Relaxed structures: HfO2

In HfO2, every Hf atom was replaced by Ti or Sn. Each began in the structure of HfO2, and the atoms and the lattice relaxed within its symmetry.

HfO2 (Fm-3m), unstable to distortion according to a learned potential, relaxed in PBE (Quantum ESPRESSO):
{"group": "Fm-3m", "cell": {"a": 5.081}, "sites": [["Hf", "4a", 0, 0, 0], ["O", "8c", 0.25, 0.25, 0.25]]}

SnO2 (Fm-3m), unstable to distortion according to a learned potential, relaxed in PBE (Quantum ESPRESSO) (doubtful):
{"group": "Fm-3m", "cell": {"a": 5.141}, "sites": [["O", "8c", 0.25, 0.25, 0.25], ["Sn", "4a", 0, 0, 0]]}

TiO2 (Fm-3m), held on the lattice of HfO2, relaxed in PBE (Quantum ESPRESSO):
{"group": "Fm-3m", "cell": {"a": 5.081}, "sites": [["O", "8c", 0.25, 0.25, 0.25], ["Ti", "4a", 0, 0, 0]]}
